Relaxed structures: ZrTi2GeO8

One point defect at a time was put into ZrTi2GeO8: O vacancy (site 4 of 8); O vacancy (site 7 of 8); Ge-on-Ti antisite (site 2 of 2). The perfect cell has 24 atoms. Its lattice was held, and the atoms relaxed.

ZrTi2GeO8 (Pm), relaxed in r2SCAN (VASP):
{"group": "Pm", "cell": {"a": 5.993, "b": 3.782, "c": 9.088, "beta": 91.64}, "sites": [["Ge", "1a", 0.5155, 0, 0.8723], ["O", "1a", 0.027, 0, 0.4066], ["O", "1a", 0.2963, 0, 0.7406], ["O", "1a", 0.4902, 0, 0.0739], ["O", "1a", 0.7796, 0, 0.7976], ["O", "1b", 0.2327, 0.5, 0.2335], ["O", "1b", 0.4983, 0.5, 0.9166], ["O", "1b", 0.7323, 0.5, 0.2535], ["O", "1b", 0.9468, 0.5, 0.5713], ["Ti", "1b", 0.4848, 0.5, 0.1326], ["Ti", "1b", 0.9933, 0.5, 0.3555], ["Zr", "1a", 0.0032, 0, 0.6461]]}

ZrTi2GeO8 (Pm), relaxed in PBEsol (Quantum ESPRESSO):
{"group": "Pm", "cell": {"a": 5.985, "b": 3.774, "c": 9.075, "beta": 91.46}, "sites": [["Ge", "1a", 0.5108, 0, 0.8717], ["O", "1a", 0.0272, 0, 0.4064], ["O", "1a", 0.2908, 0, 0.7398], ["O", "1a", 0.4911, 0, 0.075], ["O", "1a", 0.7751, 0, 0.7947], ["O", "1b", 0.243, 0.5, 0.2406], ["O", "1b", 0.4929, 0.5, 0.9175], ["O", "1b", 0.741, 0.5, 0.2492], ["O", "1b", 0.9433, 0.5, 0.5703], ["Ti", "1b", 0.4889, 0.5, 0.134], ["Ti", "1b", 0.9961, 0.5, 0.3563], ["Zr", "1a", 0.9998, 0, 0.6445]]}

ZrTi2GeO8 (Pm), relaxed in PBE (CP2K):
{"group": "Pm", "cell": {"a": 6.031, "b": 3.832, "c": 9.159, "beta": 91.16}, "sites": [["Ge", "1a", 0.5165, 0, 0.8714], ["O", "1a", 0.0171, 0, 0.4053], ["O", "1a", 0.3012, 0, 0.7362], ["O", "1a", 0.4884, 0, 0.0747], ["O", "1a", 0.7844, 0, 0.7975], ["O", "1b", 0.2318, 0.5, 0.2361], ["O", "1b", 0.4964, 0.5, 0.9186], ["O", "1b", 0.7294, 0.5, 0.2535], ["O", "1b", 0.9553, 0.5, 0.5719], ["Ti", "1b", 0.4833, 0.5, 0.1338], ["Ti", "1b", 0.989, 0.5, 0.3557], ["Zr", "1a", 0.0071, 0, 0.6452]]}

A neutral O vacancy (site 4 of 8) in ZrTi2GeO8 (Pm), 24-atom cell, relaxed in r2SCAN (VASP):
23
Lattice="-5.9928 3.7816 0.086 5.9928 3.7816 -0.086 0.129 3.7816 -9.0871" pbc="T T T"
Ti 3.093 5.859 -7.773
Ti -2.9 5.486 -7.687
O 3.152 7.563 -7.244
O 1.579 5.311 -6.974
O -1.325 6.073 -6.989
O -1.325 9.053 -6.989
O -4.414 6.034 -6.888
Ti 0.102 5.688 -5.962
Ti 0.102 9.438 -5.962
O -0.171 3.782 -5.53
O 0.544 7.563 -5.475
O -0.197 1.863 -4.008
O -0.197 5.7 -4.008
Zr -0.155 3.782 -3.348
Zr 0.201 7.563 -3.324
O 1.688 3.782 -2.668
O -1.415 7.563 -2.198
O -4.217 3.782 -2.116
O -1.516 3.782 -1.957
Ge 3.019 3.782 -1.562
Ge -2.936 3.782 -0.853
O 2.884 2.343 -0.541
O 2.884 5.22 -0.541

A neutral O vacancy (site 4 of 8) in ZrTi2GeO8 (Pm), 24-atom cell, relaxed in PBEsol (Quantum ESPRESSO):
23
Lattice="-5.9849 3.7736 0.0769 5.9849 3.7736 -0.0769 0.1151 3.7736 -9.0744" pbc="T T T"
Ti -2.911 5.472 -7.671
Ti 3.074 5.849 -7.748
O 3.131 7.547 -7.22
O 1.561 5.303 -6.957
O -1.34 6.058 -6.976
O -1.34 9.036 -6.976
O -4.424 6.018 -6.88
Ti 0.085 5.677 -5.951
Ti 0.085 9.417 -5.951
O -0.177 3.774 -5.524
O 0.522 7.547 -5.472
O -0.203 1.859 -4.005
O -0.203 5.688 -4.005
Zr -0.143 3.774 -3.352
Zr 0.197 7.547 -3.328
O 1.69 3.774 -2.667
O -1.404 7.547 -2.194
O -4.214 3.774 -2.142
O -1.5 3.774 -1.972
Ge 3.016 3.774 -1.549
Ge -2.931 3.774 -0.866
O 2.88 2.329 -0.525
O 2.88 5.218 -0.525

A neutral O vacancy (site 4 of 8) in ZrTi2GeO8 (Pm), 24-atom cell, relaxed in PBE (CP2K):
23
Lattice="-6.0305 3.8317 0.0615 6.0305 3.8317 -0.0615 0.0915 3.8317 -9.1585" pbc="T T T"
Ti 3.048 5.976 -7.782
Ti -2.983 5.519 -7.721
O 3.092 7.663 -7.187
O 1.514 5.372 -7.041
O -4.516 6.123 -6.979
O -1.41 6.151 -7.044
O -1.41 9.176 -7.044
Ti 0.037 5.76 -6.019
Ti 0.037 9.566 -6.019
O -0.236 3.832 -5.584
O 0.457 7.663 -5.557
O -0.165 1.894 -4.049
O -0.165 5.769 -4.049
Zr -0.103 3.832 -3.389
Zr 0.204 7.663 -3.375
O 1.756 3.832 -2.702
O -4.207 3.832 -2.258
O -1.375 7.663 -2.177
O -1.457 3.832 -2.002
Ge 3.063 3.832 -1.54
Ge -2.943 3.832 -0.914
O 2.902 2.388 -0.484
O 2.902 5.275 -0.484

A neutral O vacancy (site 7 of 8) in ZrTi2GeO8 (Pm), 24-atom cell, relaxed in r2SCAN (VASP):
23
Lattice="-5.9928 3.7816 0.086 5.9928 3.7816 -0.086 0.129 3.7816 -9.0871" pbc="T T T"
O 3.18 7.549 -8.407
O -2.813 7.578 -8.321
Ti 3.139 5.672 -7.855
Ti -2.962 5.672 -7.823
O 1.441 9.454 -7.067
O -1.465 5.672 -6.796
O 1.715 5.672 -6.756
Ti 0.089 5.672 -5.873
Ti -0.008 9.454 -5.93
O 0.09 3.764 -5.47
O 0.09 7.581 -5.47
O -0.324 1.891 -3.949
O -0.101 5.672 -3.917
Zr 0.032 3.756 -3.245
Zr 0.032 7.589 -3.245
O 1.718 3.712 -2.287
O -4.275 3.851 -2.2
O 4.613 3.792 -2.002
O -1.38 3.771 -1.916
Ge 3.078 3.761 -1.179
Ge -2.914 3.803 -1.093
O 2.945 5.672 -0.777
O -2.927 5.672 -0.665

A neutral O vacancy (site 7 of 8) in ZrTi2GeO8 (Pm), 24-atom cell, relaxed in PBEsol (Quantum ESPRESSO):
23
Lattice="-5.9849 3.7736 0.0769 5.9849 3.7736 -0.0769 0.1151 3.7736 -9.0744" pbc="T T T"
O 3.171 7.53 -8.382
O -2.814 7.564 -8.305
Ti -2.96 5.66 -7.805
Ti 3.114 5.66 -7.837
O 1.453 9.434 -7.018
O -1.462 5.66 -6.794
O 1.703 5.66 -6.737
Ti 0.078 5.66 -5.86
Ti -0.005 9.434 -5.907
O 0.081 3.756 -5.463
O 0.081 7.565 -5.463
O -0.332 1.887 -3.946
O -0.12 5.66 -3.917
Zr 0.028 3.749 -3.25
Zr 0.028 7.571 -3.25
O 1.709 3.713 -2.3
O -4.276 3.834 -2.223
O 4.606 3.782 -2.005
O -1.379 3.765 -1.928
Ge 3.067 3.754 -1.178
Ge -2.918 3.793 -1.101
O 2.932 5.66 -0.761
O -2.95 5.66 -0.664

A neutral O vacancy (site 7 of 8) in ZrTi2GeO8 (Pm), 24-atom cell, relaxed in PBE (CP2K):
23
Lattice="-6.0305 3.8317 0.0615 6.0305 3.8317 -0.0615 0.0915 3.8317 -9.1585" pbc="T T T"
O 3.142 7.644 -8.448
O -2.889 7.682 -8.387
Ti -3.037 5.748 -7.887
Ti 3.09 5.748 -7.896
O 1.386 9.579 -7.106
O -1.553 5.748 -6.848
O 1.66 5.748 -6.78
Ti -0.063 9.579 -5.972
Ti 0.02 5.748 -5.921
O -0.056 3.815 -5.53
O -0.056 7.68 -5.53
O -0.209 1.916 -3.967
O -0.016 5.748 -3.957
Zr 0.057 3.811 -3.276
Zr 0.057 7.684 -3.276
O 1.761 3.771 -2.332
O -4.27 3.893 -2.271
O 4.677 3.84 -2.003
O -1.354 3.823 -1.942
Ge 3.113 3.809 -1.179
Ge -2.917 3.855 -1.117
O -2.936 5.748 -0.666
O 2.976 5.748 -0.749

A neutral Ge-on-Ti antisite (site 2 of 2) in ZrTi2GeO8 (Pm), 24-atom cell, relaxed in r2SCAN (VASP):
24
Lattice="-5.9928 3.7816 0.086 5.9928 3.7816 -0.086 0.129 3.7816 -9.0871" pbc="T T T"
O -2.947 7.565 -8.351
O 3.046 7.561 -8.437
Ti 2.997 5.672 -7.886
Ti -2.885 5.672 -7.798
O 4.539 5.672 -6.938
O 1.581 9.454 -6.929
O -1.419 5.672 -6.766
O 1.55 5.672 -6.827
Ti 0.077 9.454 -5.906
Ge 0.076 5.672 -5.835
O 0.172 3.807 -5.439
O 0.172 7.538 -5.439
O -0.201 5.672 -3.985
O -0.137 1.891 -3.935
Zr 0.037 3.781 -3.239
Zr 0.037 7.564 -3.239
O 1.725 3.829 -2.306
O -4.267 3.734 -2.22
O 4.61 3.743 -2.001
O -1.383 3.82 -1.915
Ge 3.068 3.781 -1.183
Ge -2.925 3.782 -1.097
O 3.07 5.672 -0.768
O -3.052 5.672 -0.692

A neutral Ge-on-Ti antisite (site 2 of 2) in ZrTi2GeO8 (Pm), 24-atom cell, relaxed in PBEsol (Quantum ESPRESSO):
24
Lattice="-5.9849 3.7736 0.0769 5.9849 3.7736 -0.0769 0.1151 3.7736 -9.0744" pbc="T T T"
O 3.028 7.545 -8.416
O -2.957 7.55 -8.339
Ti 2.985 5.66 -7.866
Ti -2.902 5.66 -7.787
O 4.52 5.66 -6.917
O 1.56 9.434 -6.914
O -1.443 5.66 -6.754
O 1.545 5.66 -6.81
Ti 0.06 9.434 -5.892
Ge 0.059 5.66 -5.825
O 0.156 3.792 -5.428
O 0.156 7.529 -5.428
O -0.21 5.66 -3.972
O -0.141 1.887 -3.93
Zr 0.041 3.771 -3.239
Zr 0.041 7.55 -3.239
O 1.729 3.815 -2.323
O -4.256 3.732 -2.246
O 4.616 3.742 -1.993
O -1.369 3.805 -1.916
Ge 3.064 3.773 -1.182
Ge -2.921 3.774 -1.105
O 3.053 5.66 -0.757
O -3.046 5.66 -0.689

A neutral Ge-on-Ti antisite (site 2 of 2) in ZrTi2GeO8 (Pm), 24-atom cell, relaxed in PBE (CP2K):
24
Lattice="-6.0305 3.8317 0.0615 6.0305 3.8317 -0.0615 0.0915 3.8317 -9.1585" pbc="T T T"
O 3.016 7.661 -8.49
O -3.015 7.665 -8.429
Ti -2.98 5.748 -7.87
Ti 2.957 5.748 -7.935
O 1.486 9.579 -7.019
O 1.481 5.748 -6.904
O 4.478 5.748 -6.942
O -1.547 5.748 -6.777
Ti 0.003 9.579 -5.952
Ge 0 5.748 -5.884
O 0.086 3.841 -5.475
O 0.086 7.654 -5.475
O -0.098 1.916 -3.956
O -0.149 5.748 -3.997
Zr 0.073 3.825 -3.263
Zr 0.073 7.67 -3.263
O 1.8 3.872 -2.381
O -4.23 3.791 -2.319
O 4.705 3.798 -1.967
O -1.326 3.865 -1.906
Ge 3.115 3.831 -1.189
Ge -2.915 3.833 -1.127
O -3.06 5.748 -0.696
O 3.089 5.748 -0.746
